Computed properties of Pt4SiGe (Imma)

This crystal was built from Pd2Si (P4/nmm) by replacing 50% of the Si by Ge in an ordered pattern, then replacing Pd by Pt.

We optimised the atoms and lattice with plane-wave PBEsol in our DFT code, keeping the symmetry. For comparison we relaxed it with the hybrid HSE06 (our DFT code), the machine-learned potential MACE-MPA-0 and vdW-DF3-opt2 (Quantum ESPRESSO).

Computing times, on virtual CPUs of a shared AMD EPYC server
Method | k-points | One run
PBEsol (our DFT code) | 7×7×7 | 89 s on 1 CPU
vdW-DF3-opt2 (Quantum ESPRESSO) | 7×7×7 | not given
r2SCAN (our DFT code) | 7×7×7 | 89 s on 1 CPU
HSE06 (our DFT code) | 7×7×7 | 3.1 min on 16 CPUs
MACE-MPA-0 | n/a | under 1 s on 1 CPU
One run is the wall time to compute the 12-atom cell from scratch, at fixed geometry with those k-points, plus any analysis of its bands, orbitals and charges, which differs between methods.

A machine-learned potential finds that this structure, once disturbed, distorts and gains at least 32 meV per atom. HSE06 tends to make a metal's bands too wide and its moments too large, so a GGA is often nearer to measurement. vdW-DF3-opt2 is a nonlocal van der Waals functional of the third generation, whose exchange and kernel were fitted together to molecular dimers. The density of states is a broadened average over interpolated bands, and can be 20% or more from the value at the Fermi level itself.

The crystal is orthorhombic (Imma). Its primitive cell in fractional coordinates:
a, b, c = 5.38, 5.387, 7.364 Å; α, β, γ = 111.45°, 111.42°, 90°
Ge 0.1166 0.1166 0.7331
Ge 0.8834 0.3834 0.2669
Si 0.6233 0.6233 0.7467
Si 0.3767 0.8767 0.2533
Pt 0 0.9984 0
Pt 0.5 0.5016 0
Pt 0 0.5016 0
Pt 0.5 0.9984 0
Pt 0.9301 0.9301 0.3603
Pt 0.442 0.442 0.384
Pt 0.558 0.058 0.616
Pt 0.0699 0.5699 0.6397

Property | PBEsol | HSE06 | MACE-MPA-0 | vdW-DF3-opt2
Formation energy (eV/atom) | −0.455 | −0.605 | −0.428 | −0.412
Volume per atom (Å³) | 15.23 | 15.34 | 15.67 | 15.50
Density of states within 0.4 eV of E_F (states/eV per atom) | 0.25 | 0.20 | n/a | 0.25
Highest phonon at Γ (cm⁻¹) | 448 | n/a | 435 | n/a

It has no band gap in PBEsol. It has none in HSE06 either.

At 0 K, PBEsol finds it unstable, with imaginary vibration at the zone centre (down to 52i cm⁻¹).